Relaxed structures: Pt3Zn3Sn2

A uniaxial stress strained Pt3Zn3Sn2 along [010]. Positive strain is tensile. Indices refer to the conventional cell of the ordered crystal (Pm). The atoms and the rest of the lattice relaxed, so that the only stress is the imposed one.

Pt3Zn3Sn2 (Pm), -0.8% uniaxial strain along [010], relaxed in PBE (VASP):
{"group": "Pm", "cell": {"a": 5.629, "b": 3.987, "c": 7.176, "beta": 109.69}, "sites": [["Pt", "1a", 0.8734, 0, 0.265], ["Pt", "1b", 0.1152, 0.5, 0.8087], ["Pt", "1b", 0.5969, 0.5, 0.7924], ["Sn", "1a", 0.27, 0, 0.5888], ["Sn", "1b", 0.6868, 0.5, 0.4345], ["Zn", "1a", 0.4298, 0, 0.0181], ["Zn", "1a", 0.8977, 0, 0.9087], ["Zn", "1b", 0.1301, 0.5, 0.1838]]}

Pt3Zn3Sn2 (Pm), +0.8% uniaxial strain along [010], relaxed in PBE (VASP):
{"group": "Pm", "cell": {"a": 5.613, "b": 4.051, "c": 7.097, "beta": 109.82}, "sites": [["Pt", "1a", 0.8747, 0, 0.265], ["Pt", "1b", 0.1166, 0.5, 0.8093], ["Pt", "1b", 0.5996, 0.5, 0.7949], ["Sn", "1a", 0.2753, 0, 0.5914], ["Sn", "1b", 0.6882, 0.5, 0.4319], ["Zn", "1a", 0.4264, 0, 0.0221], ["Zn", "1a", 0.896, 0, 0.9022], ["Zn", "1b", 0.1233, 0.5, 0.1832]]}

Pt3Zn3Sn2 (Pm), +1.6% uniaxial strain along [010], relaxed in PBE (VASP):
{"group": "Pm", "cell": {"a": 5.61, "b": 4.083, "c": 7.054, "beta": 109.97}, "sites": [["Pt", "1a", 0.8752, 0, 0.2653], ["Pt", "1b", 0.1177, 0.5, 0.8095], ["Pt", "1b", 0.6015, 0.5, 0.7961], ["Sn", "1a", 0.2784, 0, 0.5929], ["Sn", "1b", 0.688, 0.5, 0.43], ["Zn", "1a", 0.4247, 0, 0.0243], ["Zn", "1a", 0.8957, 0, 0.899], ["Zn", "1b", 0.1188, 0.5, 0.1828]]}

Pt3Zn3Sn2 (Pm), +1.6% uniaxial strain along [010], other dimensions held, relaxed in PBE (VASP):
{"group": "Pm", "cell": {"a": 5.622, "b": 4.083, "c": 7.136, "beta": 109.76}, "sites": [["Pt", "1a", 0.8761, 0, 0.2668], ["Pt", "1b", 0.1186, 0.5, 0.8113], ["Pt", "1b", 0.5997, 0.5, 0.7914], ["Sn", "1a", 0.2747, 0, 0.5937], ["Sn", "1b", 0.692, 0.5, 0.4328], ["Zn", "1a", 0.4288, 0, 0.0223], ["Zn", "1a", 0.8953, 0, 0.9022], ["Zn", "1b", 0.1147, 0.5, 0.1795]]}
